Relaxed structures: Rb2TiCl6

Films of Rb2TiCl6 with (111) faces were cut to different thicknesses. Each has the bulk's composition, and bare surfaces. The in-plane lattice was held at the bulk's, and all atoms relaxed.

Rb2TiCl6 (Fm-3m), relaxed in PBEsol (GPAW):
{"group": "Fm-3m", "cell": {"a": 9.869}, "sites": [["Cl", "24e", 0, 0, 0.237], ["Rb", "8c", 0.25, 0.25, 0.25], ["Ti", "4a", 0, 0, 0]]}

The (111) surface of Rb2TiCl6 (Fm-3m), 5.7 Å film, relaxed in PBEsol (GPAW):
9
Lattice="6.9783 0 0 -3.4891 6.0434 0 0 0 15.8548" pbc="T T F"
Cl -1.654 3.074 6.571
Cl 1.654 3.074 6.571
Cl 0 5.939 6.571
Rb 0 0 6.707
Ti 0 4.029 7.927
Rb 3.489 2.014 9.148
Cl 0 2.119 9.284
Cl -1.654 4.984 9.284
Cl 1.654 4.984 9.284

The (111) surface of Rb2TiCl6 (Fm-3m), 11.4 Å film, relaxed in PBEsol (GPAW):
18
Lattice="6.9783 0 0 -3.4891 6.0434 0 0 0 21.5644" pbc="T T F"
Cl -1.664 3.068 6.548
Cl 1.664 3.068 6.548
Cl 0 5.951 6.548
Rb 0 0 6.71
Ti 0 4.029 7.856
Cl 0 2.131 9.257
Cl -1.643 4.978 9.257
Cl 1.643 4.978 9.257
Rb 3.489 2.014 9.378
Rb 0 4.029 12.186
Cl 1.846 1.066 12.308
Cl 5.132 1.066 12.308
Cl 3.489 3.912 12.308
Ti 3.489 2.014 13.709
Rb 0 0 14.854
Cl 3.489 0.093 15.016
Cl 1.825 2.975 15.016
Cl 5.153 2.975 15.016

The (111) surface of Rb2TiCl6 (Fm-3m), 17.1 Å film, relaxed in PBEsol (GPAW):
27
Lattice="6.9783 0 0 -3.4891 6.0434 0 0 0 27.2741" pbc="T T F"
Cl -1.664 3.068 6.533
Cl 1.664 3.068 6.533
Cl 0 5.95 6.533
Rb 0 0 6.694
Ti 0 4.029 7.841
Cl 0 2.132 9.241
Cl -1.643 4.978 9.241
Cl 1.643 4.978 9.241
Rb 3.489 2.014 9.355
Rb 0 4.029 12.185
Cl 1.835 1.06 12.285
Cl 5.143 1.06 12.285
Cl 3.489 3.924 12.285
Ti 3.489 2.014 13.637
Cl 3.489 0.105 14.989
Cl 1.835 2.969 14.989
Cl 5.143 2.969 14.989
Rb 0 0 15.089
Rb 3.489 2.014 17.919
Cl 0 1.897 18.033
Cl -1.846 5.095 18.033
Cl 1.846 5.095 18.033
Ti 0 0 19.433
Rb 0 4.029 20.58
Cl 1.664 0.961 20.742
Cl 5.314 0.961 20.742
Cl 3.489 4.122 20.742

The (111) surface of Rb2TiCl6 (Fm-3m), 22.8 Å film, relaxed in PBEsol (GPAW):
36
Lattice="6.9783 0 0 -3.4891 6.0434 0 0 0 32.9837" pbc="T T F"
Cl -1.664 3.068 6.517
Cl 1.664 3.068 6.517
Cl 0 5.95 6.517
Rb 0 0 6.678
Ti 0 4.029 7.826
Cl 0 2.132 9.226
Cl -1.643 4.978 9.226
Cl 1.643 4.978 9.226
Rb 3.489 2.014 9.338
Rb 0 4.029 12.172
Cl 1.835 1.06 12.27
Cl 5.143 1.06 12.27
Cl 3.489 3.924 12.27
Ti 3.489 2.014 13.622
Cl 3.489 0.105 14.973
Cl 1.835 2.969 14.973
Cl 5.143 2.969 14.973
Rb 0 0 15.064
Rb 3.489 2.014 17.92
Cl 0 1.909 18.011
Cl -1.835 5.089 18.011
Cl 1.835 5.089 18.011
Ti 0 0 19.362
Cl 1.654 0.955 20.714
Cl 5.325 0.955 20.714
Cl 3.489 4.134 20.714
Rb 0 4.029 20.812
Rb 0 0 23.646
Cl -1.643 3.08 23.758
Cl 1.643 3.08 23.758
Cl 0 5.926 23.758
Ti 0 4.029 25.158
Rb 3.489 2.014 26.305
Cl 0 2.107 26.467
Cl -1.664 4.99 26.467
Cl 1.664 4.99 26.467
